Relaxed structures: Hg3ZnTe4

In Hg3ZnTe4, one Hg atom in 12 (site 1 of 2) was replaced by Li, Al or Tl. All runs used one cell of 32 atoms, in which the atoms and the lattice relaxed.

Hg3ZnTe4 (Amm2), relaxed in SOGGA (VASP):
{"group": "Amm2", "cell": {"a": 4.502, "b": 9.023, "c": 12.755}, "sites": [["Hg", "2a", 0, 0, 0.5018], ["Hg", "4e", 0.5, 0.2464, 0.7501], ["Te", "2b", 0.5, 0, 0.3745], ["Te", "2b", 0.5, 0, 0.8853], ["Te", "4d", 0, 0.2393, 0.1195], ["Zn", "2a", 0, 0, 0.9992]]}

Hg3ZnTe4 (Amm2), relaxed in r2SCAN+D3(BJ) (our DFT code):
{"group": "Amm2", "cell": {"a": 4.528, "b": 9.084, "c": 12.853}, "sites": [["Hg", "2a", 0, 0, 0.5018], ["Hg", "4e", 0.5, 0.2459, 0.7501], ["Te", "2b", 0.5, 0, 0.3743], ["Te", "2b", 0.5, 0, 0.8857], ["Te", "4d", 0, 0.2391, 0.1192], ["Zn", "2a", 0, 0, 0.9995]]}

Li substituting for Hg (site 1 of 2) in Hg3ZnTe4 (Amm2), 1 in 12, relaxed in r2SCAN (our DFT code):
{"group": "Imm2", "cell": {"a": 9.11, "b": 18.054, "c": 12.894}, "sites": [["Hg", "2b", 0, 0.5, 0.4961], ["Hg", "4d", 0, 0.2466, 0.5016], ["Hg", "8e", 0.2471, 0.1262, 0.7463], ["Hg", "8e", 0.2482, 0.1212, 0.2528], ["Li", "2a", 0, 0, 0.4915], ["Te", "4c", 0.2384, 0, 0.8801], ["Te", "4c", 0.2457, 0.5, 0.8876], ["Te", "4d", 0, 0.1174, 0.6192], ["Te", "4d", 0, 0.125, 0.1168], ["Te", "4d", 0, 0.3745, 0.6256], ["Te", "4d", 0, 0.3753, 0.1154], ["Te", "8e", 0.2395, 0.2499, 0.8809], ["Zn", "2a", 0, 0, 0.0017], ["Zn", "2b", 0, 0.5, 0.9955], ["Zn", "4d", 0, 0.2502, 0.0013]]}

Li substituting for Hg (site 1 of 2) in Hg3ZnTe4 (Amm2), 1 in 12, relaxed in PBEsol (our DFT code):
{"group": "Imm2", "cell": {"a": 9.03, "b": 17.888, "c": 12.763}, "sites": [["Hg", "2b", 0, 0.5, 0.4969], ["Hg", "4d", 0, 0.2463, 0.5014], ["Hg", "8e", 0.2469, 0.1259, 0.7462], ["Hg", "8e", 0.2483, 0.1216, 0.2529], ["Li", "2a", 0, 0, 0.4898], ["Te", "4c", 0.2387, 0, 0.8802], ["Te", "4c", 0.2458, 0.5, 0.8877], ["Te", "4d", 0, 0.1164, 0.6184], ["Te", "4d", 0, 0.125, 0.1173], ["Te", "4d", 0, 0.3742, 0.6257], ["Te", "4d", 0, 0.3754, 0.1157], ["Te", "8e", 0.2397, 0.2497, 0.8808], ["Zn", "2a", 0, 0, 0.0019], ["Zn", "2b", 0, 0.5, 0.996], ["Zn", "4d", 0, 0.2501, 0.0015]]}

Li substituting for Hg (site 1 of 2) in Hg3ZnTe4 (Amm2), 1 in 12, relaxed in SOGGA (VASP):
{"group": "Imm2", "cell": {"a": 9.001, "b": 17.799, "c": 12.709}, "sites": [["Hg", "2b", 0, 0.5, 0.5033], ["Hg", "4d", 0, 0.2461, 0.4989], ["Hg", "8e", 0.2467, 0.1258, 0.2539], ["Hg", "8e", 0.2484, 0.1217, 0.7472], ["Li", "2a", 0, 0, 0.5115], ["Te", "4c", 0.2386, 0, 0.1197], ["Te", "4c", 0.2455, 0.5, 0.1121], ["Te", "4d", 0, 0.1158, 0.3819], ["Te", "4d", 0, 0.125, 0.8824], ["Te", "4d", 0, 0.3741, 0.3743], ["Te", "4d", 0, 0.3754, 0.884], ["Te", "8e", 0.2395, 0.2496, 0.1191], ["Zn", "2a", 0, 0, 0.9978], ["Zn", "2b", 0, 0.5, 0.0035], ["Zn", "4d", 0, 0.2502, 0.9983]]}

Li substituting for Hg (site 1 of 2) in Hg3ZnTe4 (Amm2), 1 in 12, relaxed in r2SCAN+D3(BJ) (our DFT code):
{"group": "Imm2", "cell": {"a": 9.055, "b": 17.923, "c": 12.809}, "sites": [["Hg", "2b", 0, 0.5, 0.4959], ["Hg", "4d", 0, 0.2465, 0.5015], ["Hg", "8e", 0.2468, 0.1262, 0.746], ["Hg", "8e", 0.2477, 0.1212, 0.253], ["Li", "2a", 0, 0, 0.4904], ["Te", "4c", 0.2381, 0, 0.8802], ["Te", "4c", 0.2461, 0.5, 0.8884], ["Te", "4d", 0, 0.1165, 0.6182], ["Te", "4d", 0, 0.125, 0.1168], ["Te", "4d", 0, 0.3745, 0.626], ["Te", "4d", 0, 0.3753, 0.1156], ["Te", "8e", 0.2393, 0.2497, 0.8809], ["Zn", "2a", 0, 0, 0.0019], ["Zn", "2b", 0, 0.5, 0.996], ["Zn", "4d", 0, 0.2502, 0.0015]]}

Li substituting for Hg (site 1 of 2) in Hg3ZnTe4 (Amm2), 1 in 12, relaxed in HSE06 (our DFT code):
{"group": "Imm2", "cell": {"a": 9.092, "b": 18.118, "c": 12.891}, "sites": [["Hg", "2b", 0, 0.5, 0.4968], ["Hg", "4d", 0, 0.2467, 0.5021], ["Hg", "8e", 0.2469, 0.1262, 0.7468], ["Hg", "8e", 0.2486, 0.1214, 0.2531], ["Li", "2a", 0, 0, 0.4933], ["Te", "4c", 0.2397, 0, 0.879], ["Te", "4c", 0.247, 0.5, 0.8862], ["Te", "4d", 0, 0.1181, 0.6191], ["Te", "4d", 0, 0.1249, 0.1175], ["Te", "4d", 0, 0.3746, 0.625], ["Te", "4d", 0, 0.3753, 0.1162], ["Te", "8e", 0.2406, 0.25, 0.8799], ["Zn", "2a", 0, 0, 0.0014], ["Zn", "2b", 0, 0.5, 0.995], ["Zn", "4d", 0, 0.2502, 0.0018]]}

Al substituting for Hg (site 1 of 2) in Hg3ZnTe4 (Amm2), 1 in 12, relaxed in r2SCAN (our DFT code):
{"group": "Imm2", "cell": {"a": 9.111, "b": 18.196, "c": 12.971}, "sites": [["Al", "2a", 0, 0, 0.5018], ["Hg", "2b", 0, 0.5, 0.502], ["Hg", "4d", 0, 0.2557, 0.4954], ["Hg", "8e", 0.2397, 0.1263, 0.2524], ["Hg", "8e", 0.2455, 0.3778, 0.2473], ["Te", "4c", 0.2397, 0, 0.8815], ["Te", "4c", 0.2467, 0, 0.3892], ["Te", "4d", 0, 0.1199, 0.6153], ["Te", "4d", 0, 0.1242, 0.1128], ["Te", "4d", 0, 0.3736, 0.1116], ["Te", "4d", 0, 0.3758, 0.6327], ["Te", "8e", 0.2375, 0.2474, 0.8791], ["Zn", "2a", 0, 0, 0.9993], ["Zn", "2b", 0, 0.5, 0.0062], ["Zn", "4d", 0, 0.2482, 0.9991]]}

Al substituting for Hg (site 1 of 2) in Hg3ZnTe4 (Amm2), 1 in 12, relaxed in PBEsol (our DFT code):
{"group": "Imm2", "cell": {"a": 9.033, "b": 18.042, "c": 12.831}, "sites": [["Al", "2a", 0, 0, 0.499], ["Hg", "2b", 0, 0.5, 0.4987], ["Hg", "4d", 0, 0.2547, 0.5044], ["Hg", "8e", 0.2407, 0.1261, 0.7476], ["Hg", "8e", 0.2456, 0.3776, 0.7526], ["Te", "4c", 0.2397, 0, 0.1186], ["Te", "4c", 0.2486, 0, 0.612], ["Te", "4d", 0, 0.1205, 0.3839], ["Te", "4d", 0, 0.1242, 0.8865], ["Te", "4d", 0, 0.3737, 0.888], ["Te", "4d", 0, 0.3757, 0.3682], ["Te", "8e", 0.2376, 0.2475, 0.1209], ["Zn", "2a", 0, 0, 0], ["Zn", "2b", 0, 0.5, 0.9941], ["Zn", "4d", 0, 0.2483, 0.0003]]}

Al substituting for Hg (site 1 of 2) in Hg3ZnTe4 (Amm2), 1 in 12, relaxed in SOGGA (VASP):
{"group": "Imm2", "cell": {"a": 9.0, "b": 17.974, "c": 12.775}, "sites": [["Al", "2a", 0, 0, 0.5008], ["Hg", "2b", 0, 0.5, 0.5013], ["Hg", "4d", 0, 0.2549, 0.4956], ["Hg", "8e", 0.2406, 0.1262, 0.2527], ["Hg", "8e", 0.2456, 0.3776, 0.2472], ["Te", "4c", 0.2396, 0, 0.8814], ["Te", "4c", 0.2491, 0, 0.3878], ["Te", "4d", 0, 0.1209, 0.6161], ["Te", "4d", 0, 0.1242, 0.1137], ["Te", "4d", 0, 0.3737, 0.1118], ["Te", "4d", 0, 0.3757, 0.6321], ["Te", "8e", 0.2376, 0.2473, 0.8791], ["Zn", "2a", 0, 0, 0.0001], ["Zn", "2b", 0, 0.5, 0.0056], ["Zn", "4d", 0, 0.2482, 0.9998]]}

Al substituting for Hg (site 1 of 2) in Hg3ZnTe4 (Amm2), 1 in 12, relaxed in r2SCAN+D3(BJ) (our DFT code):
{"group": "Imm2", "cell": {"a": 9.053, "b": 18.074, "c": 12.89}, "sites": [["Al", "2a", 0, 0, 0.4981], ["Hg", "2b", 0, 0.5, 0.4982], ["Hg", "4d", 0, 0.2563, 0.5044], ["Hg", "8e", 0.2388, 0.1261, 0.7473], ["Hg", "8e", 0.2454, 0.3777, 0.753], ["Te", "4c", 0.2397, 0, 0.1187], ["Te", "4c", 0.247, 0, 0.6106], ["Te", "4d", 0, 0.1203, 0.3848], ["Te", "4d", 0, 0.1241, 0.8875], ["Te", "4d", 0, 0.3736, 0.8887], ["Te", "4d", 0, 0.3761, 0.3666], ["Te", "8e", 0.2374, 0.2473, 0.1208], ["Zn", "2a", 0, 0, 0.0009], ["Zn", "2b", 0, 0.5, 0.9943], ["Zn", "4d", 0, 0.2482, 0.0008]]}

Al substituting for Hg (site 1 of 2) in Hg3ZnTe4 (Amm2), 1 in 12, relaxed in HSE06 (our DFT code):
{"group": "Imm2", "cell": {"a": 9.136, "b": 18.201, "c": 12.954}, "sites": [["Al", "2a", 0, 0, 0.5005], ["Hg", "2b", 0, 0.5, 0.5016], ["Hg", "4d", 0, 0.254, 0.4958], ["Hg", "8e", 0.2424, 0.1264, 0.2517], ["Hg", "8e", 0.2468, 0.3776, 0.2475], ["Te", "4c", 0.2409, 0, 0.8812], ["Te", "4c", 0.2457, 0, 0.388], ["Te", "4d", 0, 0.1192, 0.6158], ["Te", "4d", 0, 0.1244, 0.1152], ["Te", "4d", 0, 0.3739, 0.1138], ["Te", "4d", 0, 0.3754, 0.6311], ["Te", "8e", 0.239, 0.2476, 0.8788], ["Zn", "2a", 0, 0, 0.9998], ["Zn", "2b", 0, 0.5, 0.0058], ["Zn", "4d", 0, 0.2484, 0.9991]]}

Tl substituting for Hg (site 1 of 2) in Hg3ZnTe4 (Amm2), 1 in 12, relaxed in r2SCAN (our DFT code):
{"group": "Imm2", "cell": {"a": 9.206, "b": 18.28, "c": 12.957}, "sites": [["Hg", "2b", 0, 0.5, 0.5021], ["Hg", "4d", 0, 0.2447, 0.5009], ["Hg", "8e", 0.2474, 0.3744, 0.7464], ["Hg", "8e", 0.2485, 0.3721, 0.2537], ["Te", "4c", 0.2119, 0.5, 0.1283], ["Te", "4c", 0.2379, 0, 0.117], ["Te", "4d", 0, 0.1224, 0.3711], ["Te", "4d", 0, 0.1252, 0.8832], ["Te", "4d", 0, 0.3727, 0.3805], ["Te", "4d", 0, 0.3743, 0.8804], ["Te", "8e", 0.2382, 0.2512, 0.1171], ["Tl", "2a", 0, 0, 0.525], ["Zn", "2a", 0, 0, 0.9973], ["Zn", "2b", 0, 0.5, 0.9884], ["Zn", "4d", 0, 0.2506, 0.9976]]}

Tl substituting for Hg (site 1 of 2) in Hg3ZnTe4 (Amm2), 1 in 12, relaxed in PBEsol (our DFT code):
{"group": "Imm2", "cell": {"a": 9.104, "b": 18.129, "c": 12.84}, "sites": [["Hg", "2b", 0, 0.5, 0.4983], ["Hg", "4d", 0, 0.2454, 0.4988], ["Hg", "8e", 0.2478, 0.3747, 0.2534], ["Hg", "8e", 0.2492, 0.3722, 0.7469], ["Te", "4c", 0.2106, 0.5, 0.8716], ["Te", "4c", 0.238, 0, 0.8827], ["Te", "4d", 0, 0.1222, 0.6277], ["Te", "4d", 0, 0.1251, 0.1168], ["Te", "4d", 0, 0.3728, 0.6201], ["Te", "4d", 0, 0.3738, 0.1198], ["Te", "8e", 0.2382, 0.2508, 0.8823], ["Tl", "2a", 0, 0, 0.4741], ["Zn", "2a", 0, 0, 0.0031], ["Zn", "2b", 0, 0.5, 0.014], ["Zn", "4d", 0, 0.2503, 0.0025]]}

Tl substituting for Hg (site 1 of 2) in Hg3ZnTe4 (Amm2), 1 in 12, relaxed in SOGGA (VASP):
{"group": "Imm2", "cell": {"a": 9.062, "b": 18.051, "c": 12.781}, "sites": [["Hg", "2b", 0, 0.5, 0.5023], ["Hg", "4d", 0, 0.2446, 0.501], ["Hg", "8e", 0.2485, 0.372, 0.2529], ["Hg", "8e", 0.2494, 0.3747, 0.7466], ["Te", "4c", 0.2065, 0.5, 0.1287], ["Te", "4c", 0.2374, 0, 0.1172], ["Te", "4d", 0, 0.1204, 0.3741], ["Te", "4d", 0, 0.125, 0.8823], ["Te", "4d", 0, 0.3726, 0.3806], ["Te", "4d", 0, 0.3733, 0.8789], ["Te", "8e", 0.2378, 0.2507, 0.1174], ["Tl", "2a", 0, 0, 0.5319], ["Zn", "2a", 0, 0, 0.9961], ["Zn", "2b", 0, 0.5, 0.9826], ["Zn", "4d", 0, 0.2501, 0.9968]]}

Tl substituting for Hg (site 1 of 2) in Hg3ZnTe4 (Amm2), 1 in 12, relaxed in r2SCAN+D3(BJ) (our DFT code):
{"group": "Imm2", "cell": {"a": 9.149, "b": 18.154, "c": 12.867}, "sites": [["Hg", "2b", 0, 0.5, 0.4973], ["Hg", "4d", 0, 0.2436, 0.4991], ["Hg", "8e", 0.248, 0.3719, 0.7462], ["Hg", "8e", 0.2487, 0.3744, 0.2537], ["Te", "4c", 0.2076, 0.5, 0.8714], ["Te", "4c", 0.2371, 0, 0.8834], ["Te", "4d", 0, 0.1203, 0.6273], ["Te", "4d", 0, 0.1251, 0.1175], ["Te", "4d", 0, 0.3723, 0.6187], ["Te", "4d", 0, 0.3738, 0.1208], ["Te", "8e", 0.2375, 0.2511, 0.8832], ["Tl", "2a", 0, 0, 0.4686], ["Zn", "2a", 0, 0, 0.0036], ["Zn", "2b", 0, 0.5, 0.0152], ["Zn", "4d", 0, 0.2505, 0.0032]]}

Tl substituting for Hg (site 1 of 2) in Hg3ZnTe4 (Amm2), 1 in 12, relaxed in HSE06 (our DFT code):
{"group": "Imm2", "cell": {"a": 9.199, "b": 18.311, "c": 12.979}, "sites": [["Hg", "2b", 0, 0.5, 0.4982], ["Hg", "4d", 0, 0.2465, 0.4987], ["Hg", "8e", 0.2475, 0.3744, 0.2535], ["Hg", "8e", 0.2486, 0.3726, 0.7465], ["Te", "4c", 0.2173, 0.5, 0.8714], ["Te", "4c", 0.2397, 0, 0.8818], ["Te", "4d", 0, 0.1249, 0.6298], ["Te", "4d", 0, 0.1253, 0.1173], ["Te", "4d", 0, 0.3733, 0.6202], ["Te", "4d", 0, 0.3747, 0.1201], ["Te", "8e", 0.2399, 0.2513, 0.8818], ["Tl", "2a", 0, 0, 0.4819], ["Zn", "2a", 0, 0, 0.002], ["Zn", "2b", 0, 0.5, 0.0084], ["Zn", "4d", 0, 0.2508, 0.002]]}
